Relaxed structures: ScAl3N4

One point defect at a time was put into ScAl3N4: Sc-on-Al antisite; Al-on-Sc antisite; H interstitial. The perfect cell has 32 atoms. Its lattice was held, and the atoms relaxed.

ScAl3N4 (Pm-3m), relaxed in r2SCAN (VASP):
{"group": "Pm-3m", "cell": {"a": 4.19}, "sites": [["Al", "3d", 0, 0, 0.5], ["N", "1a", 0, 0, 0], ["N", "3c", 0, 0.5, 0.5], ["Sc", "1b", 0.5, 0.5, 0.5]]}

A neutral Sc-on-Al antisite in ScAl3N4 (Pm-3m), 32-atom cell, relaxed in r2SCAN (VASP):
{"group": "I4/mmm", "cell": {"a": 8.38, "c": 8.38}, "sites": [["Al", "2b", 0, 0, 0.5], ["Al", "4c", 0, 0.5, 0], ["Al", "16n", 0, 0.2522, 0.2525], ["N", "4d", 0, 0.5, 0.25], ["N", "4e", 0, 0, 0.2612], ["N", "8f", 0.25, 0.25, 0.25], ["N", "8i", 0, 0.2601, 0], ["N", "8j", 0, 0.2502, 0.5], ["Sc", "2a", 0, 0, 0], ["Sc", "8h", 0.2485, 0.2485, 0.5]]}

A neutral Sc-on-Al antisite in ScAl3N4 (Pm-3m), 32-atom cell, relaxed in PBEsol (VASP):
{"group": "I4/mmm", "cell": {"a": 8.375, "c": 8.375}, "sites": [["Al", "2b", 0, 0, 0.5], ["Al", "4c", 0, 0.5, 0], ["Al", "16n", 0, 0.2519, 0.252], ["N", "4d", 0, 0.5, 0.25], ["N", "4e", 0, 0, 0.2607], ["N", "8f", 0.25, 0.25, 0.25], ["N", "8i", 0, 0.2591, 0], ["N", "8j", 0, 0.2503, 0.5], ["Sc", "2a", 0, 0, 0], ["Sc", "8h", 0.2484, 0.2484, 0.5]]}

A neutral Al-on-Sc antisite in ScAl3N4 (Pm-3m), 32-atom cell, relaxed in r2SCAN (VASP):
{"group": "Im-3m", "cell": {"a": 8.38}, "sites": [["Al", "2a", 0, 0, 0], ["Al", "24h", 0, 0.248, 0.248], ["N", "8c", 0.25, 0.25, 0.25], ["N", "12d", 0, 0.25, 0.5], ["N", "12e", 0, 0, 0.2402], ["Sc", "6b", 0, 0, 0.5]]}

A neutral H interstitial in ScAl3N4 (Pm-3m), 32-atom cell, relaxed in r2SCAN (VASP):
{"group": "R3m", "cell": {"a": 11.852, "c": 7.258}, "sites": [["Al", "9b", 0.0841, 0.1683, 0.9235], ["Al", "9b", 0.1862, 0.0931, 0.578], ["Al", "18c", 0.0847, 0.4158, 0.9167], ["H", "3a", 0, 0, 0.6421], ["N", "3a", 0, 0, 0.7837], ["N", "9b", 0.0038, 0.5019, 0.75], ["N", "9b", 0.0822, 0.1644, 0.4259], ["N", "9b", 0.1682, 0.0841, 0.0903], ["N", "18c", 0.0838, 0.4152, 0.4171], ["Sc", "3a", 0, 0, 0.2581], ["Sc", "9b", 0.0015, 0.5007, 0.2533]]}

A neutral H interstitial in ScAl3N4 (Pm-3m), 32-atom cell, relaxed in PBEsol (VASP):
{"group": "R3m", "cell": {"a": 11.845, "c": 7.253}, "sites": [["Al", "9b", 0.0842, 0.1683, 0.923], ["Al", "9b", 0.1859, 0.093, 0.5793], ["Al", "18c", 0.0848, 0.416, 0.9173], ["H", "3a", 0, 0, 0.6354], ["N", "3a", 0, 0, 0.7797], ["N", "9b", 0.0037, 0.5019, 0.7503], ["N", "9b", 0.0822, 0.1645, 0.426], ["N", "9b", 0.1678, 0.0839, 0.0896], ["N", "18c", 0.0837, 0.4152, 0.4178], ["Sc", "3a", 0, 0, 0.2578], ["Sc", "9b", 0.0014, 0.5007, 0.2538]]}
